Relaxed structures from a DFT study of Si on O's site in Cu2O (Pn-3m)

They can include metastable forms and reference structures, such as a clean host or a free molecule. Learned potentials proposed many of the starting structures, and made any amorphous part.

A periodic cell (Cu36O17Si), relaxed in r2SCAN:
54
Lattice="0 -4.2466 -8.4931 -8.4931 0 4.2466 -4.2466 8.4931 0" pbc="T T T"
O -3.077 0.876 -7.374
Cu -6.189 4.148 -6.415
Cu -4.014 -2.105 -6.277
Cu -1.992 -0.161 -6.298
Cu -4.211 1.916 -6.332
Cu -6.344 -0.147 -6.234
O -0.898 -1.262 -5.301
O -5.329 2.966 -5.285
O -9.664 3.188 -5.341
O -5.174 -1.165 -5.204
Cu -4.261 4.202 -4.392
Cu -2.087 -2.22 -4.247
Cu -4.105 0.012 -4.25
Cu -6.476 2.019 -4.202
Cu -10.653 2.067 -4.224
Cu -8.653 4.269 -4.229
Si -8.036 -2.962 -4.125
Cu -8.116 -0.601 -4.066
Cu -6.054 -1.952 -3.646
O -3.065 1.177 -3.245
O -7.516 5.293 -3.192
O -7.559 1.032 -3.102
Cu -11.013 4.308 -2.548
Cu -4.429 6.266 -2.275
Cu -2.191 -0.064 -2.196
Cu -8.63 2.225 -2.187
Cu -4.191 2.161 -2.159
Cu -6.468 4.194 -2.125
Cu -7.895 -2.05 -2
Cu -4.155 -2.053 -2.029
Cu -6.327 0.118 -2.023
O -9.728 3.427 -1.303
O -5.628 7.125 -1.178
O -5.313 3.174 -1.093
O -5.123 -0.866 -0.966
Cu -10.607 2.298 -0.128
Cu -1.97 2.264 -0.05
Cu -8.622 4.27 -0.062
Cu -8.473 -0.044 -0.008
Cu -6.391 2.134 -0.012
Cu -4.201 4.156 0.011
Cu -6.559 6.096 0.017
Cu -10.524 6.532 -0.019
Cu -4.029 0.161 0.077
Cu -4.285 7.646 0.121
O -11.752 5.432 0.821
O -7.521 1.14 1.047
O -2.898 1.153 1.117
O -7.528 5.098 1.225
Cu -8.591 2.323 2.034
Cu -10.723 4.454 1.983
Cu -8.573 6.33 2.145
Cu -6.545 0.084 2.219
O -9.641 3.502 3.074

A periodic cell (Cu36O17Si), relaxed in r2SCAN:
54
Lattice="0 -4.2466 -8.4931 -8.4931 0 4.2466 -4.2466 8.4931 0" pbc="T T T"
O -3.155 1.038 -7.466
Cu -4.267 2.021 -6.362
Cu -4.142 -2.145 -6.315
Cu -6.21 4.243 -6.301
Cu -2.217 0.068 -6.199
O -9.373 2.912 -5.468
O -5.256 -1.145 -5.213
O -5.362 2.986 -5.235
O -1.272 -0.923 -4.966
Cu -6.176 -2.686 -4.509
Cu -10.542 1.986 -4.361
Cu -12.116 4.122 -4.425
Cu -8.53 -0.035 -4.299
Cu -2.206 2.198 -4.321
Cu -8.514 4.087 -4.313
Cu -4.188 -0.047 -4.165
Cu -6.491 2.01 -4.165
Cu -4.319 4.081 -4.141
Cu -2.326 -2.078 -4.009
Si -8.123 -2.333 -3.406
O -3.072 1.034 -3.138
O -7.618 1.058 -3.067
O -7.651 5.216 -3.122
Cu -8.741 2.218 -2.151
Cu -11.042 4.68 -2.221
Cu -4.409 -2.116 -2.095
Cu -4.173 2.128 -2.148
Cu -6.484 4.197 -2.121
Cu -6.471 0.045 -2.031
Cu -2.01 0.034 -1.981
Cu -4.276 6.416 -2.001
Cu -8.522 -2.319 -1.253
O -9.899 3.372 -1.278
O -5.286 3.195 -1.14
O -5.267 -0.916 -0.997
O -5.216 7.498 -0.833
Cu -8.668 4.21 -0.173
Cu -1.993 2.122 -0.068
Cu -4.045 0.057 0.002
Cu -6.243 2.097 -0.019
Cu -4.247 4.229 -0.021
Cu -6.279 6.278 0.047
Cu -10.588 6.425 0.008
Cu -8.541 0.103 0.18
O -7.339 5.001 0.869
O -11.835 5.421 1.001
O -7.242 1.035 1.092
O -2.996 1.099 1.123
Cu -10.717 4.266 1.898
Cu -6.167 -0.151 2.036
Cu -8.356 6.061 1.97
Cu -6.286 4.048 2.066
Cu -8.389 2.056 2.175
O -9.626 3.257 2.942

A periodic cell (Cu36O17Si, charge -1, atomic moments summing to 0.8 μB), relaxed in r2SCAN:
54
Lattice="0 -4.2466 -8.4931 -8.4931 0 4.2466 -4.2466 8.4931 0" pbc="T T T"
O -3.066 0.881 -7.369
Cu -6.221 4.128 -6.407
Cu -4.032 -2.083 -6.281
Cu -1.984 -0.151 -6.285
Cu -4.193 1.915 -6.306
Cu -6.336 -0.133 -6.23
O -9.64 3.157 -5.372
O -0.903 -1.232 -5.257
O -5.335 2.959 -5.269
O -5.138 -1.098 -5.203
Cu -4.255 4.227 -4.423
Cu -2.095 -2.204 -4.231
Cu -4.083 0.062 -4.238
Cu -6.486 2.013 -4.19
Cu -10.646 2.054 -4.249
Cu -8.665 4.264 -4.243
Si -8.009 -3.012 -4.124
Cu -8.107 -0.657 -4.054
Cu -6.031 -2.008 -3.697
O -3.044 1.209 -3.219
O -7.523 5.29 -3.198
O -7.586 1.014 -3.123
Cu -11.002 4.282 -2.566
Cu -4.412 6.28 -2.269
Cu -2.176 -0.042 -2.179
Cu -8.635 2.209 -2.189
Cu -6.351 0.084 -2.058
Cu -4.183 2.183 -2.146
Cu -6.477 4.196 -2.13
Cu -7.945 -2.108 -1.997
Cu -4.162 -2.048 -2.043
O -9.718 3.424 -1.312
O -5.637 7.116 -1.186
O -5.312 3.196 -1.093
O -5.127 -0.856 -0.986
Cu -10.589 2.319 -0.114
Cu -8.623 4.256 -0.066
Cu -8.471 -0.008 0.008
Cu -6.395 2.15 -0.026
Cu -1.956 2.248 -0.03
Cu -4.186 4.16 0.014
Cu -6.567 6.091 0.005
Cu -10.525 6.543 -0.035
Cu -4.057 0.171 0.081
Cu -4.314 7.597 0.152
O -11.749 5.447 0.814
O -7.515 1.172 1.047
O -2.933 1.147 1.135
O -7.518 5.076 1.205
Cu -10.718 4.465 1.971
Cu -8.602 2.309 2.083
Cu -8.553 6.319 2.102
Cu -6.553 0.092 2.242
O -9.656 3.521 3.083

A periodic cell (Cu36O17Si, charge +1, atomic moments summing to 0.9 μB), relaxed in r2SCAN:
54
Lattice="0 -4.2466 -8.4931 -8.4931 0 4.2466 -4.2466 8.4931 0" pbc="T T T"
O -3.165 1.062 -7.472
Cu -4.263 2.054 -6.373
Cu -4.149 -2.125 -6.348
Cu -6.241 4.239 -6.309
Cu -2.23 0.098 -6.201
O -9.379 2.93 -5.441
O -5.26 -1.13 -5.239
O -5.355 3.018 -5.238
O -1.311 -0.909 -4.964
Cu -6.185 -2.651 -4.513
Cu -12.152 4.172 -4.462
Cu -8.491 -0.079 -4.28
Cu -10.557 2.036 -4.33
Cu -2.203 2.19 -4.322
Cu -8.536 4.097 -4.274
Cu -4.193 -0.04 -4.179
Cu -6.474 2.024 -4.167
Cu -4.289 4.108 -4.175
Cu -2.341 -2.077 -3.997
Si -8.096 -2.333 -3.36
O -7.602 1.046 -3.083
O -3.085 1.038 -3.142
O -7.652 5.211 -3.104
Cu -8.736 2.199 -2.157
Cu -11.012 4.677 -2.218
Cu -4.442 -2.149 -2.088
Cu -4.178 2.126 -2.144
Cu -6.48 4.194 -2.111
Cu -6.471 0.028 -2.034
Cu -2.03 0.026 -1.996
Cu -4.291 6.396 -2.01
O -9.89 3.36 -1.278
Cu -8.562 -2.291 -1.243
O -5.277 3.198 -1.137
O -5.306 -0.956 -0.98
O -5.22 7.503 -0.859
Cu -8.66 4.204 -0.173
Cu -1.95 2.104 -0.052
Cu -4.054 0.026 -0.012
Cu -6.235 2.092 -0.027
Cu -4.257 4.257 -0.027
Cu -6.295 6.298 0.031
Cu -10.618 6.371 0.016
Cu -8.55 0.088 0.173
O -7.357 5.032 0.871
O -7.23 1.007 1.067
O -3.003 1.099 1.097
O -11.8 5.359 1.055
Cu -10.655 4.224 1.949
Cu -6.163 -0.155 2.037
Cu -6.286 4.076 2.046
Cu -8.365 6.088 1.984
Cu -8.354 2.048 2.128
O -9.544 3.205 2.978

A periodic cell (Cu80O39Si, charge -2), relaxed in r2SCAN:
120
Lattice="4.2466 8.4931 8.4931 8.4931 -4.2466 8.4931 4.2466 8.4931 -8.4931" pbc="T T T"
Cu 4.753 8.726 -5.164
Cu 6.452 6.452 -4.301
Cu 6.282 10.587 -4.229
O 5.159 9.41 -3.304
O 5.341 5.45 -3.23
Cu 6.401 4.35 -2.195
Cu 6.261 8.479 -2.195
Cu 2.203 4.233 -2.067
Cu 4.25 6.357 -2.059
Cu 8.459 6.412 -2.148
Cu 8.515 10.677 -2.123
Cu 6.406 12.703 -2.148
O 7.365 7.474 -1.118
O 3.3 3.204 -1.031
O 7.468 11.711 -1.02
Cu 8.432 8.549 -0.087
Cu 4.315 4.292 0.027
Cu 8.532 4.282 -0.038
Cu 6.368 6.399 -0.017
Cu 10.519 6.426 0.003
Cu 4.231 8.451 0.019
Cu 6.39 10.623 -0.008
Cu 8.496 12.808 0.047
Cu 2.576 1.945 0.213
O 9.441 9.698 0.925
O 5.314 9.548 1.022
Si 0.754 1.024 1.102
O 5.458 1.156 1.08
O 9.597 5.232 1.101
O 5.358 5.347 1.102
O 9.508 13.939 1.084
Cu 11.307 4.453 1.711
Cu 2.624 0.158 1.996
Cu 10.63 12.837 2.041
Cu 8.538 2.084 2.125
Cu 6.437 4.277 2.13
Cu 4.28 6.405 2.14
Cu 8.559 6.353 2.108
Cu 6.4 8.52 2.092
Cu 10.406 8.725 2.135
Cu 8.449 10.694 2.113
Cu 4.301 2.175 2.155
Cu 6.417 12.729 2.22
Cu 8.375 14.867 2.241
Cu 12.47 6.656 2.507
O 11.727 11.731 3.033
O 7.538 7.515 3.125
O 3.426 -1.103 3.193
O 3.146 3.186 3.231
O 7.524 3.209 3.151
O 11.611 3.246 3.301
O 7.451 11.662 3.31
O 11.304 7.817 3.431
Cu 12.754 12.804 4.117
Cu 6.429 2.189 4.222
Cu 4.286 4.237 4.202
Cu 6.501 6.414 4.156
Cu 8.518 8.61 4.241
Cu 10.664 10.748 4.188
Cu 4.401 0.005 4.266
Cu 8.562 -0.013 4.302
Cu 10.632 2.154 4.344
Cu 8.569 4.216 4.276
Cu 4.282 8.561 4.267
Cu 12.652 8.665 4.313
Cu 8.524 12.822 4.261
Cu 10.462 6.522 4.397
Cu 6.37 10.611 4.367
O 5.454 5.299 5.158
O 13.75 13.891 5.222
O 5.364 1.162 5.309
O 13.887 9.574 5.292
O 9.623 9.667 5.275
O 9.603 1.028 5.392
O 9.607 5.245 5.383
O 5.261 9.595 5.425
Cu 4.269 6.273 6.156
Cu 14.758 12.703 6.177
Cu 6.477 4.292 6.289
Cu 12.734 6.318 6.27
Cu 8.595 10.717 6.35
Cu 12.791 10.67 6.301
Cu 8.359 -2.071 6.426
Cu 6.399 0.115 6.423
Cu 8.528 2.158 6.356
Cu 8.542 6.352 6.404
Cu 10.665 8.587 6.352
Cu 10.619 4.157 6.465
Cu 6.355 8.512 6.459
O 15.686 11.394 7.054
O 11.768 7.479 7.339
O 11.72 11.76 7.335
O 7.468 3.23 7.401
O 7.531 7.471 7.443
O 7.38 -0.944 7.521
O 11.645 3.076 7.548
Cu 4.104 8.197 8.105
Cu 6.307 2.258 8.425
Cu 10.72 6.404 8.399
Cu 14.802 10.508 8.394
Cu 10.725 10.682 8.448
Cu 10.524 1.984 8.528
Cu 8.565 4.248 8.459
Cu 6.326 6.503 8.482
Cu 12.799 8.489 8.475
Cu 8.619 8.552 8.51
Cu 8.941 -1.012 8.832
O 9.394 0.877 9.44
O 9.681 5.314 9.453
O 13.853 9.498 9.6
Cu 8.459 2.065 10.472
Cu 10.512 -0.044 10.629
Cu 10.697 4.273 10.574
Cu 8.675 6.351 10.579
Cu 12.793 6.373 10.606
Cu 10.764 8.562 10.606
O 11.735 3.247 11.682
O 11.771 7.456 11.677
Cu 10.674 2.111 12.67
Cu 10.66 6.434 12.727

A periodic cell (Cu80O39Si), relaxed in r2SCAN:
120
Lattice="4.2466 8.4931 8.4931 8.4931 -4.2466 8.4931 4.2466 8.4931 -8.4931" pbc="T T T"
Cu 6.211 8.928 -5.877
Cu 6.41 6.424 -4.277
Cu 6.571 10.657 -3.96
O 5.41 5.365 -3.142
O 5.265 9.59 -3.108
Cu 2.19 4.183 -2.116
Cu 6.44 4.275 -2.062
Cu 4.285 6.38 -2.079
Cu 6.294 8.46 -2.099
Cu 8.519 6.285 -2.032
Cu 8.525 10.564 -2.04
Cu 6.467 12.747 -2.032
O 7.36 7.379 -1.088
O 3.172 3.088 -1
O 7.538 11.687 -0.961
Cu 1.99 1.689 -0.53
Cu 6.329 2.16 0.024
Cu 6.32 6.336 0.016
Cu 8.497 8.342 0.013
Cu 4.231 8.461 0.031
Cu 6.397 10.643 0.047
Cu 4.199 4.179 0.058
Cu 10.139 6.153 0.084
Cu 8.558 12.851 0.059
Cu 8.43 4.406 0.267
O 5.187 1.082 1.021
O 11.658 5.229 1.018
O 9.504 9.515 1.031
O 5.253 5.282 1.085
O 5.295 9.565 1.066
O 9.581 14.02 1.075
Cu 8.458 6.12 1.881
Cu 10.159 4.355 2.022
Cu 8.482 2.255 2.123
Cu 4.194 6.368 2.12
Cu 6.441 8.498 2.055
Cu 10.633 8.555 2.119
Cu 8.53 10.673 2.085
Cu 10.649 12.887 2.081
Cu 8.444 15.052 2.124
Cu 4.217 2.134 2.192
Cu 2.144 4.22 2.213
Cu 6.324 4.234 2.158
Cu 13.252 6.551 2.9
O 7.616 7.441 3.008
O 11.74 11.737 3.046
O 3.14 -0.977 3.086
O 11.522 3.345 3.12
O 7.534 11.816 3.136
O 7.32 3.142 3.259
O 3.274 3.257 3.33
O 11.721 7.618 3.258
Cu 8.555 4.233 4.115
Cu 6.594 6.405 4.132
Cu 8.6 8.539 4.121
Cu 6.43 10.719 4.12
Cu 4.23 -0.01 4.223
Cu 8.513 -0.024 4.222
Cu 10.636 2.17 4.215
Cu 10.691 6.425 4.207
Cu 10.677 10.713 4.164
Cu 8.589 12.839 4.249
Cu 12.779 12.755 4.187
Cu 6.332 2.032 4.329
Cu 4.416 4.316 4.282
Cu 12.642 4.308 4.261
Cu 12.729 8.679 4.373
O 9.707 5.221 5.184
O 5.369 9.624 5.151
O 9.605 9.642 5.225
O 9.66 0.989 5.258
O 5.593 5.335 5.257
O 13.822 13.777 5.318
O 5.293 0.948 5.392
O 13.881 9.613 5.452
Cu 6.597 8.477 6.025
Cu 4.33 6.233 6.241
Cu 8.428 -2.176 6.295
Cu 8.58 2.007 6.349
Cu 6.54 4.184 6.348
Cu 10.692 4.176 6.344
Cu 8.666 6.29 6.25
Cu 10.651 8.604 6.346
Cu 14.889 12.646 6.309
Cu 6.327 -0.177 6.43
Cu 8.537 10.641 6.358
Cu 12.727 6.417 6.463
Cu 12.779 10.683 6.483
O 7.554 7.37 7.223
O 15.974 11.522 7.28
O 7.511 3.048 7.429
O 7.276 -1.319 7.495
O 11.644 3.107 7.509
O 11.659 7.529 7.467
O 11.721 11.739 7.555
Cu 4.759 8.353 7.656
Cu 6.425 6.412 8.358
Cu 8.487 8.488 8.363
Cu 8.423 -0.262 8.491
Cu 6.386 2.028 8.473
Cu 10.581 1.96 8.505
Cu 8.527 4.188 8.463
Cu 10.598 6.411 8.476
Cu 12.721 8.577 8.547
Cu 14.899 10.615 8.458
Si 9.006 -3.163 9.533
O 9.507 0.843 9.525
O 9.522 5.33 9.512
O 13.797 9.66 9.578
Cu 8.493 2.047 10.522
Cu 8.455 6.432 10.543
Cu 10.574 4.266 10.59
Cu 12.714 6.412 10.595
Cu 10.523 8.508 10.57
Cu 14.904 8.617 10.613
O 11.624 7.479 11.642
O 11.642 3.209 11.66
Cu 12.759 4.311 12.629
Cu 10.618 6.381 12.743
Cu 10.639 2.146 12.785

A periodic cell (Cu80O39Si, charge +2), relaxed in r2SCAN:
120
Lattice="4.2466 8.4931 8.4931 8.4931 -4.2466 8.4931 4.2466 8.4931 -8.4931" pbc="T T T"
Cu 6.334 6.455 -4.325
Cu 4.295 8.488 -4.13
Cu 6.332 10.573 -4.15
O 5.388 5.354 -3.181
O 5.313 9.541 -3.01
Cu 8.504 10.53 -2.174
Cu 2.163 4.196 -2.124
Cu 6.428 4.281 -2.098
Cu 4.304 6.335 -2.058
Cu 8.61 6.301 -2.136
Cu 6.428 8.414 -2.076
Cu 6.478 12.748 -2.041
O 7.535 7.339 -1.073
O 7.507 11.595 -1.051
O 3.136 3.162 -0.955
Cu 2.268 1.652 -0.207
Cu 6.382 2.174 0.029
Cu 4.228 4.25 0.045
Cu 10.821 6.347 -0.047
Cu 6.424 6.353 0.015
Cu 8.548 8.466 -0.038
Cu 6.404 10.579 0.016
Cu 8.529 12.72 -0.013
Cu 8.62 4.298 0.055
Cu 4.25 8.459 0.064
O 5.258 1.104 1.032
O 9.556 9.597 0.995
O 9.565 13.855 1.005
O 5.305 5.337 1.066
O 9.73 5.376 1.079
O 5.328 9.543 1.091
Cu 2.03 0.192 1.711
Cu 4.117 2.095 2.088
Cu 8.494 2.111 2.069
Cu 6.33 4.234 2.114
Cu 4.232 6.395 2.113
Cu 8.578 6.384 2.117
Cu 6.405 8.478 2.144
Cu 8.501 10.674 2.066
Cu 6.412 12.79 2.133
Cu 10.604 12.81 2.119
Cu 8.535 14.925 2.092
Cu 10.778 4.33 2.176
Cu 10.486 8.692 2.29
O 2.947 -0.903 2.991
O 7.367 3.108 3.123
Cu 12.618 6.426 3.143
O 3.097 3.136 3.219
O 11.762 3.201 3.244
O 7.475 7.4 3.193
O 7.486 11.732 3.188
O 11.645 11.752 3.211
O 11.363 7.808 3.631
Cu 4.106 -0.004 4.105
Cu 8.515 -0.031 4.199
Cu 6.314 2.028 4.172
Cu 10.673 2.09 4.239
Cu 8.463 4.113 4.191
Cu 4.193 4.223 4.238
Cu 6.386 6.312 4.213
Cu 4.296 8.475 4.17
Cu 6.453 10.601 4.206
Cu 12.782 12.76 4.243
Cu 8.485 8.514 4.277
Cu 10.585 10.722 4.324
Cu 8.555 12.775 4.268
Cu 10.432 6.465 4.46
Cu 12.653 8.739 4.533
O 5.236 0.951 5.202
O 5.431 9.46 5.231
O 9.609 0.991 5.271
O 9.597 5.053 5.28
O 5.295 5.274 5.281
O 13.925 13.73 5.312
O 9.521 9.615 5.358
O 13.938 9.654 5.463
Cu 6.376 -0.063 6.234
Cu 8.628 -2.202 6.29
Cu 8.535 2.043 6.335
Cu 6.386 4.2 6.312
Cu 8.549 6.146 6.333
Cu 6.507 8.38 6.269
Cu 10.654 4.075 6.419
Cu 4.311 6.378 6.394
Cu 10.586 8.559 6.445
Cu 8.486 10.681 6.431
Cu 15.007 12.704 6.395
Cu 12.723 6.359 6.528
Cu 12.834 10.7 6.506
O 7.514 -1.082 7.257
O 7.574 7.322 7.344
O 7.486 3.15 7.363
O 11.703 3.075 7.548
O 11.629 7.464 7.509
O 16.096 11.734 7.523
O 11.726 11.762 7.524
Cu 4.793 8.448 8.293
Cu 6.387 2.13 8.417
Cu 6.428 6.367 8.429
Cu 8.52 -0.112 8.465
Cu 8.484 4.222 8.487
Cu 8.526 8.46 8.455
Cu 12.756 8.517 8.517
Cu 14.967 10.669 8.517
Cu 10.57 2.042 8.577
Cu 10.56 6.389 8.561
O 13.865 9.59 9.525
Si 8.884 -2.402 9.57
O 9.437 1.004 9.608
O 9.444 5.345 9.591
Cu 8.419 2.151 10.636
Cu 10.54 4.282 10.619
Cu 12.742 6.384 10.605
Cu 8.341 6.454 10.577
Cu 10.564 8.515 10.582
Cu 10.458 -0.098 10.674
O 11.648 3.22 11.634
O 11.646 7.453 11.631
Cu 10.647 6.343 12.702
Cu 10.689 2.166 12.789

A periodic cell (Cu80O39Si, charge -1, atomic moments summing to 0.9 μB), relaxed in r2SCAN:
120
Lattice="4.2466 8.4931 8.4931 8.4931 -4.2466 8.4931 4.2466 8.4931 -8.4931" pbc="T T T"
Cu 4.569 8.813 -4.987
Cu 6.464 6.131 -4.111
Cu 6.418 10.675 -4.126
O 5.26 9.492 -3.249
O 5.238 5.244 -3.083
Cu 6.318 8.431 -2.208
Cu 8.437 10.686 -2.159
Cu 6.35 4.185 -2.054
Cu 8.535 6.234 -2.135
Cu 6.374 12.705 -2.129
Cu 4.178 6.289 -2.014
O 7.399 7.337 -1.186
O 3.188 3.272 -1.115
O 7.475 11.754 -1.005
Cu 1.976 2.023 -0.368
Cu 8.399 8.472 -0.152
Cu 8.53 4.22 0.024
Cu 4.252 4.298 -0.041
Cu 6.366 6.343 -0.037
Cu 10.631 6.403 0.005
Cu 4.244 8.452 0.001
Cu 6.376 10.664 -0.015
Cu 8.518 12.855 0.042
Cu 6.314 2.154 0.097
O 9.396 9.62 0.873
O 5.316 9.562 1.007
O 5.304 5.318 1.063
O 9.605 5.29 1.072
O 9.574 13.917 1.113
O 5.235 1.184 1.217
Si 1.165 1.124 1.504
Cu 3.445 1.657 1.906
Cu 8.416 10.665 2.023
Cu 8.466 2.119 2.115
Cu 6.375 4.278 2.124
Cu 8.464 6.332 2.084
Cu 6.364 8.492 2.075
Cu 10.346 8.638 2.083
Cu 10.598 12.752 2.112
Cu 4.263 6.345 2.169
Cu 2.358 -0.543 2.312
Cu 10.615 4.266 2.254
Cu 12.185 6.535 2.252
Cu 8.502 14.911 2.269
O 7.412 7.422 3.141
O 3.17 3.177 3.153
O 7.397 3.176 3.169
O 7.415 11.701 3.162
O 11.637 11.657 3.172
O 3.529 -1.53 3.425
O 11.643 3.187 3.354
O 11.227 7.719 3.382
Cu 8.403 -0.066 4.201
Cu 6.338 2.14 4.245
Cu 4.205 4.251 4.178
Cu 6.332 6.385 4.213
Cu 6.344 10.618 4.183
Cu 4.363 -0.166 4.318
Cu 10.56 2.111 4.336
Cu 8.465 4.191 4.261
Cu 4.245 8.467 4.258
Cu 8.409 8.502 4.258
Cu 12.555 8.577 4.309
Cu 10.562 10.627 4.263
Cu 12.77 12.613 4.284
Cu 8.444 12.737 4.276
Cu 10.398 6.419 4.359
O 9.428 1.009 5.282
O 5.252 1.103 5.292
O 5.237 5.345 5.262
O 13.766 9.503 5.329
O 5.307 9.566 5.267
O 9.495 9.553 5.321
O 13.884 13.646 5.346
O 9.514 5.19 5.385
Cu 8.482 -2.069 6.33
Cu 10.573 0.023 6.321
Cu 8.401 2.102 6.344
Cu 6.314 4.299 6.317
Cu 12.751 6.328 6.316
Cu 6.453 8.543 6.332
Cu 6.33 0.053 6.358
Cu 8.51 6.348 6.407
Cu 4.248 6.376 6.42
Cu 10.582 8.505 6.383
Cu 12.719 10.566 6.41
Cu 8.483 10.67 6.358
Cu 10.558 4.138 6.46
Cu 14.943 12.65 6.468
O 7.41 -0.993 7.414
O 7.377 3.235 7.371
O 11.73 7.449 7.367
O 7.521 7.488 7.442
O 11.617 3.102 7.538
O 11.684 11.63 7.497
O 16.047 11.694 7.583
Cu 4.548 8.781 8.096
Cu 6.296 2.176 8.401
Cu 8.51 4.213 8.422
Cu 10.707 6.336 8.406
Cu 6.445 6.45 8.54
Cu 12.771 8.496 8.457
Cu 8.458 0.034 8.56
Cu 10.604 2.02 8.641
Cu 8.579 8.529 8.563
Cu 14.928 10.653 8.587
O 9.713 5.172 9.415
O 13.786 9.575 9.543
O 9.586 0.948 9.719
Cu 10.129 -0.824 10.402
Cu 10.677 4.121 10.581
Cu 8.707 6.103 10.617
Cu 12.715 6.35 10.558
Cu 14.838 8.516 10.609
Cu 8.484 2.064 10.665
Cu 10.555 8.532 10.654
O 11.605 7.361 11.621
O 11.677 3.114 11.746
Cu 10.602 2.091 12.818
Cu 10.655 6.251 12.753

A periodic cell (Cu80O39Si, charge +1, atomic moments summing to 0.9 μB), relaxed in r2SCAN:
120
Lattice="4.2466 8.4931 8.4931 8.4931 -4.2466 8.4931 4.2466 8.4931 -8.4931" pbc="T T T"
Cu 6.322 6.467 -4.371
Cu 4.256 8.456 -4.305
Cu 6.43 10.7 -4.231
O 5.303 9.582 -3.283
O 5.428 5.342 -3.204
Cu 6.362 8.527 -2.192
Cu 8.39 10.601 -2.206
Cu 6.449 4.281 -2.089
Cu 4.323 6.364 -2.133
Cu 8.498 6.447 -2.134
Cu 2.224 4.186 -2
O 7.439 7.516 -1.085
O 7.351 11.622 -1.082
O 3.295 3.113 -0.948
Cu 10.777 6.443 -0.067
Cu 4.366 4.255 0.019
Cu 8.604 4.258 0.011
Cu 6.426 6.413 -0.01
Cu 4.246 8.448 0.008
Cu 8.561 8.495 0.002
Cu 6.331 10.55 0.014
Cu 10.616 10.58 0.037
Cu 8.476 12.587 0.006
Cu 6.374 2.133 0.051
Cu 8.405 16.136 0.141
Cu 2.45 2.258 0.58
O 9.792 5.276 0.993
O 5.266 1.088 1.102
O 5.393 5.353 1.088
O 9.672 9.439 1.131
O 5.295 9.491 1.106
O 9.558 13.64 1.054
Cu 1.718 0.028 1.658
Cu 10.752 4.112 2.061
Cu 6.46 4.281 2.142
Cu 8.692 6.321 2.057
Cu 4.281 6.384 2.142
Cu 10.756 8.334 2.144
Cu 6.433 8.449 2.114
Cu 10.662 12.649 2.147
Cu 8.495 2.048 2.23
Cu 4.331 2.223 2.227
Cu 2.193 4.384 2.161
Cu 13.385 6.453 2.248
Cu 8.608 10.515 2.191
Cu 6.399 12.597 2.236
Cu 8.502 14.675 2.172
O 2.903 -0.88 2.928
O 11.848 7.21 3.122
O 7.574 7.377 3.091
O 11.693 3.035 3.228
O 7.494 3.215 3.235
O 11.753 11.632 3.23
O 3.277 3.335 3.272
O 7.554 11.591 3.262
Cu 4.035 0.063 4.042
Cu 6.324 2.17 4.211
Cu 10.709 6.284 4.231
Cu 6.498 6.41 4.222
Cu 8.564 8.449 4.213
Cu 12.74 8.396 4.224
Cu 8.516 -0.037 4.317
Cu 10.626 2.011 4.326
Cu 8.547 4.271 4.309
Cu 4.381 4.359 4.313
Cu 6.431 10.569 4.307
Cu 10.672 10.569 4.277
Cu 8.611 12.714 4.279
Cu 12.77 12.76 4.27
O 5.143 1.081 5.125
O 9.572 9.518 5.317
O 13.724 9.538 5.284
O 5.237 9.612 5.341
O 13.806 13.873 5.312
O 9.594 0.959 5.435
O 5.461 5.413 5.361
O 9.572 5.374 5.366
Cu 6.279 0.161 6.269
Cu 4.127 6.254 6.296
Cu 12.712 6.33 6.332
Cu 14.707 12.617 6.313
Cu 8.445 -1.967 6.367
Cu 8.507 2.098 6.392
Cu 6.433 4.264 6.415
Cu 10.624 4.25 6.383
Cu 8.458 6.435 6.396
Cu 10.618 8.45 6.392
Cu 14.765 8.458 6.368
Cu 8.557 10.581 6.42
Cu 12.673 10.595 6.382
Cu 6.224 8.578 6.511
O 15.605 11.359 7.3
O 7.389 -0.777 7.361
O 11.7 3.154 7.401
O 11.633 7.336 7.445
O 7.437 3.144 7.465
O 7.35 7.463 7.467
O 11.705 11.696 7.51
Cu 10.611 2.112 8.465
Cu 6.346 6.287 8.504
Cu 10.54 6.332 8.537
Cu 8.389 8.549 8.548
Cu 14.649 10.357 8.492
Si 8.94 -2.977 8.626
Cu 8.459 4.234 8.554
Cu 12.668 8.351 8.58
Cu 8.871 -0.612 8.698
O 9.538 1.04 9.492
O 9.461 5.336 9.648
O 13.721 9.353 9.718
Cu 8.534 2.093 10.605
Cu 12.733 6.332 10.644
Cu 8.318 6.457 10.576
Cu 10.591 8.492 10.625
Cu 10.57 4.261 10.664
O 11.674 3.185 11.684
O 11.703 7.46 11.677
Cu 10.578 2.115 12.733
Cu 12.713 4.283 12.74
Cu 10.646 6.399 12.735

A periodic cell (Cu36O17Si, charge -2), relaxed in r2SCAN:
54
Lattice="0 -4.2466 -8.4931 -8.4931 0 4.2466 -4.2466 8.4931 0" pbc="T T T"
O -3.441 1.315 -7.331
Cu -4.014 3.089 -6.732
Cu -4.229 -2.139 -6.39
Cu -6.299 -0.04 -6.32
Cu -2.47 0.262 -6.216
Cu -6.455 4.269 -6.206
Cu -0.662 -1.903 -6.077
O -5.304 -1.166 -5.265
O -9.575 3.088 -5.293
O -5.378 3.188 -5.174
O -1.561 -0.697 -4.953
Cu -3.937 4.508 -4.737
Cu -6.532 -2.432 -4.519
Cu -8.413 -0.018 -4.236
Cu -4.334 0.003 -4.213
Cu -6.287 1.988 -4.177
Cu -10.748 2.153 -4.224
Cu -8.572 4.159 -4.175
Cu -2.456 -2.032 -4.051
O -3.282 1.246 -3.325
O -7.189 0.799 -3.108
O -7.571 5.209 -3.034
Si -7.704 -3.209 -2.798
Cu -6.9 -1.074 -2.408
Cu -2.319 0.111 -2.236
Cu -4.327 6.403 -2.202
Cu -4.179 2.26 -2.117
Cu -8.139 1.917 -2.035
Cu -6.369 4.252 -2.038
Cu -8.576 6.4 -2.006
Cu -10.25 4.232 -1.863
O -5.487 7.48 -1.276
O -5.374 -0.887 -1.061
O -5.216 3.258 -1.015
O -9.123 3.009 -0.939
Cu -6.385 6.435 -0.077
Cu -4.298 0.138 -0.016
Cu -10.465 2.192 0.031
Cu -2.057 2.164 0.011
Cu -8.574 0.09 0.059
Cu -6.236 2.173 0.07
Cu -8.219 4.211 0.106
Cu -4.271 4.382 0.064
Cu -10.572 6.486 0.075
O -7.346 1.066 1.018
O -3.134 1.076 1.053
O -11.666 5.363 1.081
O -7.26 5.388 1.143
Cu -6.353 -0.05 2.12
Cu -8.436 2.124 2.117
Cu -10.597 4.296 2.108
Cu -8.4 6.351 2.202
O -9.524 3.237 3.149
Cu -8.406 0.104 3.795
